Relaxed structures: Ge5SiN8

In Ge5SiN8, one Ge atom in 10 (4-fold site) was replaced by B, Al or Bi. All runs used one cell of 28 atoms, in which the atoms and the lattice relaxed.

B substituting for Ge (4-fold site) in Ge5SiN8 (R-3m), 1 in 10, relaxed in r2SCAN (VASP):
28
Lattice="-4.929 0 2.8458 0 0 5.6915 -1.643 9.3047 -2.8458" pbc="T T T"
Ge -2.463 7.024 -1.425
Si -3.286 4.659 0
N -1.786 5.805 0
Ge -4.932 7.024 0
N -3.286 8.036 0
N -0.756 1.15 1.31
N -2.536 3.476 1.299
N -4.036 5.805 1.299
Ge -2.463 7.024 1.425
N -5.766 8.206 1.396
Ge -1.643 0.561 2.846
N -3.417 1.15 2.846
N -4.929 3.36 2.846
Ge -1.643 4.082 2.846
Ge -4.929 5.236 2.846
N -1.643 5.956 2.846
N -3.255 8.206 2.846
B -4.929 8.8 2.846
Si -1.643 9.29 2.846
Ge -4.103 2.285 4.277
N -5.766 8.206 4.295
N -0.756 1.15 4.382
N -2.536 3.476 4.393
N -4.036 5.805 4.393
N -3.286 1.099 5.692
Ge -1.652 2.285 5.692
N -4.786 3.476 5.692
Ge -4.103 2.285 7.106

Al substituting for Ge (4-fold site) in Ge5SiN8 (R-3m), 1 in 10, relaxed in r2SCAN (VASP):
28
Lattice="-4.9833 0 2.8771 0 0 5.7542 -1.6611 9.4258 -2.8771" pbc="T T T"
Si -3.322 4.72 0
N -1.804 5.883 0
N -3.322 8.131 0
N -0.761 1.165 1.318
N -2.56 3.552 1.321
N -4.081 5.883 1.315
N -5.884 8.256 1.318
Ge -2.483 7.091 1.454
Ge -1.661 0.575 2.877
N -3.461 1.165 2.877
N -4.983 3.406 2.877
Ge -1.661 4.14 2.877
Ge -4.983 5.288 2.877
N -1.661 5.995 2.877
N -3.183 8.256 2.877
Al -4.983 8.85 2.877
Si -1.661 9.378 2.877
Ge -4.147 2.345 4.325
Ge -2.483 7.091 4.3
N -0.761 1.165 4.436
N -2.56 3.552 4.433
N -4.081 5.883 4.439
N -5.884 8.256 4.437
N -3.322 1.314 5.754
Ge -1.672 2.345 5.754
N -4.847 3.552 5.754
Ge -5.001 7.091 5.754
Ge -4.147 2.345 7.183

Al substituting for Ge (4-fold site) in Ge5SiN8 (R-3m), 1 in 10, relaxed in PBEsol (VASP):
28
Lattice="-4.9874 0 2.8795 0 0 5.7589 -1.6625 9.4364 -2.8795" pbc="T T T"
Ge -2.485 7.101 -1.455
Si -3.325 4.725 0
N -1.805 5.888 0
Ge -5.005 7.101 0
N -3.325 8.139 0
N -0.762 1.165 1.319
N -2.561 3.557 1.322
N -4.085 5.888 1.316
N -5.889 8.266 1.318
Ge -2.485 7.101 1.455
Ge -1.662 0.575 2.879
N -3.464 1.165 2.879
N -4.987 3.41 2.879
Ge -1.662 4.145 2.879
Ge -4.987 5.295 2.879
N -1.662 6.001 2.879
N -3.184 8.266 2.879
Al -4.987 8.859 2.879
Si -1.662 9.39 2.879
Ge -4.151 2.347 4.329
N -0.762 1.165 4.44
N -2.561 3.557 4.437
N -4.085 5.888 4.443
N -5.889 8.266 4.441
N -3.325 1.317 5.759
Ge -1.674 2.347 5.759
N -4.852 3.557 5.759
Ge -4.151 2.347 7.189

Bi substituting for Ge (4-fold site) in Ge5SiN8 (R-3m), 1 in 10, spin-polarized, relaxed in r2SCAN (VASP):
28
Lattice="-5.078 0 2.9318 0 0 5.8635 -1.6927 9.5733 -2.9318" pbc="T T T"
Ge -1.684 2.449 0
N -1.834 5.972 0
N -3.385 8.226 0
N -6.071 8.295 1.212
N -0.771 1.18 1.335
N -4.161 5.972 1.344
N -2.603 3.633 1.355
Ge -4.236 2.449 1.473
Ge -2.531 7.131 1.479
Ge -1.693 0.57 2.932
N -3.536 1.18 2.932
N -5.078 3.473 2.932
Ge -1.693 4.216 2.932
Ge -5.078 5.371 2.932
N -1.693 6.055 2.932
N -3.092 8.295 2.932
Bi -5.078 9.02 2.932
Si -1.693 9.536 2.932
Ge -4.236 2.449 4.39
Ge -2.531 7.131 4.385
N -0.771 1.18 4.528
N -2.603 3.633 4.509
N -4.161 5.972 4.52
N -6.071 8.295 4.651
N -3.385 1.585 5.864
N -4.95 3.633 5.864
Si -3.385 4.782 5.864
Ge -5.093 7.131 5.864

Bi substituting for Ge (4-fold site) in Ge5SiN8 (R-3m), 1 in 10, spin-polarized, relaxed in PBEsol (VASP):
28
Lattice="-5.0802 0 2.9331 0 0 5.8662 -1.6934 9.5793 -2.9331" pbc="T T T"
Ge -1.684 2.451 0
N -1.835 5.972 0
N -3.387 8.229 0
N -6.074 8.302 1.213
N -0.771 1.179 1.336
N -4.163 5.972 1.344
N -2.604 3.636 1.356
Ge -4.238 2.451 1.475
Ge -2.533 7.135 1.479
Ge -1.693 0.569 2.933
N -3.538 1.179 2.933
N -5.08 3.476 2.933
Ge -1.693 4.22 2.933
Ge -5.08 5.375 2.933
N -1.693 6.061 2.933
N -3.094 8.302 2.933
Bi -5.08 9.026 2.933
Si -1.693 9.549 2.933
Ge -4.238 2.451 4.392
Ge -2.533 7.135 4.388
N -0.771 1.179 4.53
N -2.604 3.636 4.511
N -4.163 5.972 4.522
N -6.074 8.302 4.654
N -3.387 1.586 5.866
N -4.952 3.636 5.866
Si -3.387 4.784 5.866
Ge -5.094 7.135 5.866
